Crystal record: Nb4Mn4Ni4Tl3Ga (P-43m)

This crystal was built from NbMnIrAl (F-43m) by replacing Ir by Ni, then replacing 25% of the Al by Ga in an ordered pattern, then replacing Al by Tl.

How was it computed?
Our DFT code relaxed the cell in PBEsol, with our DFT code's soft PAW datasets, plane waves to 420 eV, Gaussian smearing of 0.1 eV. A copy was also relaxed with the hybrid HSE06 (our DFT code).

Computing times, on virtual CPUs of a shared AMD EPYC server
Method | k-points | One run
PBEsol (our DFT code) | 5×5×5 | 82 s on 1 CPU
r2SCAN (our DFT code) | 5×5×5 | 99 s on 1 CPU
TM (VASP) | 5×5×5 | not given
HISS (our DFT code) | 5×5×5 | 94 s on 16 CPUs
HSE06 (our DFT code) | 5×5×5 | 95 s on 16 CPUs
One run is the wall time to compute the 16-atom cell from scratch, at fixed geometry with those k-points, plus any analysis of its bands, orbitals and charges, which differs between methods.

The formation energy's elemental references include antiferromagnetic fcc Mn. HSE06 tends to make a metal's bands too wide and its moments too large, so a GGA is often nearer to measurement. Bulk Nb4Mn4Ni4Tl3Ga was computed with parallel spins. At its relaxed geometry under PBEsol, the lower of two antiparallel starts ends about 15 meV per magnetic atom lower, so the moment, gap and stability given are not the ground state's.

Where are the atoms?
The crystal is cubic (P-43m). Its primitive cell in POSCAR format:
Nb4Mn4Ni4Tl3Ga
1.0
0 0 6.1423
6.1423 0 0
0 6.1423 0
Ga Tl Mn Nb Ni
1 3 4 4 4
Direct
0.5 0.5 0.5
0.5 0 0
0 0.5 0
0 0 0.5
0.7407 0.7407 0.7407
0.7407 0.2593 0.2593
0.2593 0.7407 0.2593
0.2593 0.2593 0.7407
0 0 0
0 0.5 0.5
0.5 0 0.5
0.5 0.5 0
0.264 0.264 0.264
0.264 0.736 0.736
0.736 0.264 0.736
0.736 0.736 0.264

What is known of its stability?
At 0 K, PBEsol finds no imaginary vibration at the zone centre, though r2SCAN in our DFT code finds it unstable in this magnetic order. In PBEsol it is unstable against its elements.

What does the calculation predict?
Property | PBEsol | HSE06
Formation energy (eV/atom) | 0.158 | n/a
Spin moment per atom (μB) | 0.39 | 0.92
Volume per atom (Å³) | 14.48 | n/a
Bulk modulus (GPa) | 103 | n/a

It has no band gap in PBEsol, and the states at the Fermi level are mainly Mn d and Ni d. It has none in HISS or HSE06 either. LDA in the program VASP disagrees on the spin moment per atom, giving 0.00 μB.